Relaxed structures: ZrMoTeO8

Sheets with different numbers of (0001) layers were taken from layered ZrMoTeO8, stacked as in the bulk. Each sheet stands free in vacuum, and its atoms and in-plane lattice relaxed.

ZrMoTeO8 (P3m1), relaxed in PBE+D3(BJ) (GPAW):
{"group": "P3m1", "cell": {"a": 5.831, "c": 6.24}, "sites": [["Mo", "1c", "2/3", "1/3", 0.7071], ["O", "1b", "1/3", "2/3", 0.5894], ["O", "1c", "2/3", "1/3", 0.4337], ["O", "3d", 0.1671, 0.3342, 0.1868], ["O", "3d", 0.3338, 0.1669, 0.8037], ["Te", "1b", "1/3", "2/3", 0.3028], ["Zr", "1a", 0, 0, 0.9956]]}

A sheet of ZrMoTeO8 (P3m1), 1 layer, unstable to distortion according to a learned potential, relaxed in PBE+D3(BJ) (GPAW):
11
Lattice="5.8459 0 0 -2.9229 5.0627 0 0 0 20.2481" pbc="T T F"
O 2.923 1.688 6.531
Mo 2.923 1.688 8.214
O 1.456 0.841 8.813
O 4.39 0.841 8.813
O 2.923 3.382 8.813
Zr 0 0 10.022
O 0 1.703 11.208
O -1.448 4.211 11.208
O 1.448 4.211 11.208
Te 0 3.375 11.974
O 0 3.375 13.752

A sheet of ZrMoTeO8 (P3m1), 2 layers, relaxed in PBE+D3(BJ) (GPAW):
22
Lattice="5.8337 0 0 -2.9168 5.0521 0 0 0 26.4881" pbc="T T F"
O 2.917 1.684 6.493
Mo 2.917 1.684 8.176
O 1.45 0.837 8.772
O 4.384 0.837 8.772
O 2.917 3.378 8.772
Zr 0 0 9.984
O 0 1.693 11.177
O -1.45 4.205 11.177
O 1.45 4.205 11.177
Te 0 3.368 11.913
O 2.917 1.684 12.783
O 0 3.368 13.702
Mo 2.917 1.684 14.49
O 1.463 0.845 15.101
O 4.371 0.845 15.101
O 2.917 3.363 15.101
Zr 0 0 16.304
O 0 1.695 17.491
O -1.449 4.205 17.491
O 1.449 4.205 17.491
Te 0 3.368 18.253
O 0 3.368 20.031
